Relaxed structures: AgCu2Al

In AgCu2Al, every Al atom was replaced by Ga or In. Each began in the structure of AgCu2Al, and the atoms and the lattice relaxed within its symmetry.

AgCu2Al (F-43m), unstable to distortion according to a learned potential, relaxed in PBEsol (VASP):
{"group": "F-43m", "cell": {"a": 5.997}, "sites": [["Ag", "4c", 0.25, 0.25, 0.25], ["Al", "4a", 0, 0, 0], ["Cu", "4b", 0, 0, 0.5], ["Cu", "4d", 0.25, 0.25, 0.75]]}

AgCu2Ga (F-43m), unstable to distortion according to a learned potential, relaxed in PBE (GPAW):
{"group": "F-43m", "cell": {"a": 6.13}, "sites": [["Ag", "4c", 0.25, 0.25, 0.25], ["Cu", "4b", 0, 0, 0.5], ["Cu", "4d", 0.25, 0.25, 0.75], ["Ga", "4a", 0, 0, 0]]}

AgCu2In (F-43m), unstable to distortion according to a learned potential, relaxed in PBEsol (VASP):
{"group": "F-43m", "cell": {"a": 6.236}, "sites": [["Ag", "4c", 0.25, 0.25, 0.25], ["Cu", "4b", 0, 0, 0.5], ["Cu", "4d", 0.25, 0.25, 0.75], ["In", "4a", 0, 0, 0]]}

AgCu2Ga (F-43m), held on the lattice of AgCu2Al, relaxed in PBEsol (VASP):
{"group": "F-43m", "cell": {"a": 5.997}, "sites": [["Ag", "4c", 0.25, 0.25, 0.25], ["Cu", "4b", 0, 0, 0.5], ["Cu", "4d", 0.25, 0.25, 0.75], ["Ga", "4a", 0, 0, 0]]}

AgCu2Ga (F-43m), held on the lattice of AgCu2Al, relaxed in PBE (GPAW):
{"group": "F-43m", "cell": {"a": 6.101}, "sites": [["Ag", "4c", 0.25, 0.25, 0.25], ["Cu", "4b", 0, 0, 0.5], ["Cu", "4d", 0.25, 0.25, 0.75], ["Ga", "4a", 0, 0, 0]]}
